Relaxed structures: Zn2PI

In Zn2PI, a fraction x of the I atoms was replaced by Br. Every composition used one cell of 12 atoms with 3 of these sites, and the atoms and the lattice relaxed.

Zn2PI (P3m1), relaxed in r2SCAN (VASP):
{"group": "P3m1", "cell": {"a": 4.052, "c": 7.357}, "sites": [["I", "1c", "2/3", "1/3", 0.1224], ["P", "1b", "1/3", "2/3", 0.613], ["Zn", "1b", "1/3", "2/3", 0.9189], ["Zn", "1c", "2/3", "1/3", 0.5957]]}

Zn2PI (P3m1), relaxed in LDA (SIESTA):
{"group": "P3m1", "cell": {"a": 4.005, "c": 7.024}, "sites": [["I", "1b", "1/3", "2/3", 0.1362], ["P", "1c", "2/3", "1/3", 0.6008], ["Zn", "1b", "1/3", "2/3", 0.5934], ["Zn", "1c", "2/3", "1/3", 0.9196]]}

Zn6P3I2Br (P31m), relaxed in PBEsol (VASP):
{"group": "P31m", "cell": {"a": 6.936, "c": 7.093}, "sites": [["Br", "1a", 0, 0, 0.8899], ["I", "2b", "1/3", "2/3", 0.8668], ["P", "3c", 0, 0.6673, 0.392], ["Zn", "1a", 0, 0, 0.411], ["Zn", "2b", "1/3", "2/3", 0.4072], ["Zn", "3c", 0, 0.6744, 0.075]]}

Zn6P3I2Br (P31m), relaxed in LDA (SIESTA):
{"group": "P31m", "cell": {"a": 6.896, "c": 6.939}, "sites": [["Br", "1a", 0, 0, 0.1201], ["I", "2b", "1/3", "2/3", 0.1399], ["P", "3c", 0, 0.3326, 0.6011], ["Zn", "1a", 0, 0, 0.5858], ["Zn", "2b", "1/3", "2/3", 0.5951], ["Zn", "3c", 0, 0.3234, 0.9236]]}

Zn6P3IBr2 (P31m), relaxed in PBEsol (VASP):
{"group": "P31m", "cell": {"a": 6.9, "c": 6.994}, "sites": [["Br", "2b", "1/3", "2/3", 0.8841], ["I", "1a", 0, 0, 0.8619], ["P", "3c", 0, 0.6659, 0.3922], ["Zn", "1a", 0, 0, 0.4071], ["Zn", "2b", "1/3", "2/3", 0.4115], ["Zn", "3c", 0, 0.6588, 0.0711]]}

Zn6P3IBr2 (P31m), relaxed in LDA (SIESTA):
{"group": "P31m", "cell": {"a": 6.861, "c": 6.821}, "sites": [["Br", "2b", "1/3", "2/3", 0.8741], ["I", "1a", 0, 0, 0.8565], ["P", "3c", 0, 0.6658, 0.3997], ["Zn", "1a", 0, 0, 0.4016], ["Zn", "2b", "1/3", "2/3", 0.4144], ["Zn", "3c", 0, 0.6558, 0.0719]]}

Zn2PBr (P3m1), relaxed in r2SCAN (VASP):
{"group": "P3m1", "cell": {"a": 3.983, "c": 6.993}, "sites": [["Br", "1c", "2/3", "1/3", 0.8819], ["P", "1b", "1/3", "2/3", 0.3895], ["Zn", "1b", "1/3", "2/3", 0.0683], ["Zn", "1c", "2/3", "1/3", 0.4102]]}

Zn2PBr (P3m1), relaxed in PBEsol (VASP):
{"group": "P3m1", "cell": {"a": 3.966, "c": 6.831}, "sites": [["Br", "1b", "1/3", "2/3", 0.8758], ["P", "1c", "2/3", "1/3", 0.3939], ["Zn", "1b", "1/3", "2/3", 0.4153], ["Zn", "1c", "2/3", "1/3", 0.0651]]}

Zn2PBr (P3m1), relaxed in LDA (SIESTA):
{"group": "P3m1", "cell": {"a": 3.944, "c": 6.664}, "sites": [["Br", "1c", "2/3", "1/3", 0.8679], ["P", "1b", "1/3", "2/3", 0.401], ["Zn", "1b", "1/3", "2/3", 0.0653], ["Zn", "1c", "2/3", "1/3", 0.4157]]}
